Relaxed structures: PtNiGeSi

Films of PtNiGeSi with (010) faces were cut to different thicknesses. Each has the bulk's composition, and bare surfaces. Indices refer to the conventional cell of the ordered crystal (P21/m). The in-plane lattice was held at the bulk's, and all atoms relaxed.

PtNiGeSi (P21/m), relaxed in PBEsol (GPAW):
{"group": "P2_1/m", "cell": {"a": 5.417, "b": 3.522, "c": 5.898, "beta": 90.2}, "sites": [["Ge", "2e", 0.1652, 0.25, 0.4063], ["Ni", "2e", 0.0099, 0.25, 0.8236], ["Pt", "2e", 0.4973, 0.25, 0.705], ["Si", "2e", 0.2987, 0.75, 0.9193]]}

The (010) surface of PtNiGeSi (P21/m), 3.5 Å film, relaxed in PBEsol (GPAW):
8
Lattice="5.8985 0 0 -0.0185 5.4173 0 0 0 14.7609" pbc="T T F"
Ge 2.935 1.324 5.827
Si -0.01 4.325 6.665
Ni 1.755 0.004 7.394
Pt 1.547 2.712 7.385
Pt 4.333 2.705 7.376
Ni 4.125 5.413 7.367
Si 5.89 1.092 8.096
Ge 2.945 4.094 8.934

The (010) surface of PtNiGeSi (P21/m), 5.3 Å film, relaxed in PBEsol (GPAW):
12
Lattice="5.8985 0 0 -0.0185 5.4173 0 0 0 16.5218" pbc="T T F"
Ge 2.553 0.861 6.474
Pt 4.178 2.757 6.601
Si 0.381 3.818 6.643
Ni 4.796 0.057 6.781
Si 5.421 1.639 8.261
Pt 1.727 2.639 8.261
Ge 3.359 4.455 8.261
Ni 1.06 5.388 8.261
Ni 4.796 0.057 9.741
Pt 4.178 2.757 9.921
Si 0.381 3.818 9.879
Ge 2.553 0.861 10.048

The (010) surface of PtNiGeSi (P21/m), 7.0 Å film, relaxed in PBEsol (GPAW):
16
Lattice="5.8985 0 0 -0.0185 5.4173 0 0 0 18.2827" pbc="T T F"
Ge 2.526 0.823 6.399
Pt 4.16 2.746 6.621
Si 0.342 3.828 6.616
Ni 4.779 0.084 6.772
Pt 1.706 2.672 8.168
Si 5.395 1.632 8.303
Ge 3.41 4.468 8.294
Ni 1.05 5.379 8.264
Ni 4.83 0.038 10.019
Ge 2.47 0.949 9.988
Si 0.485 3.785 9.98
Pt 4.174 2.746 10.114
Ni 1.101 5.333 11.511
Si 5.538 1.589 11.667
Pt 1.72 2.671 11.662
Ge 3.354 4.594 11.884
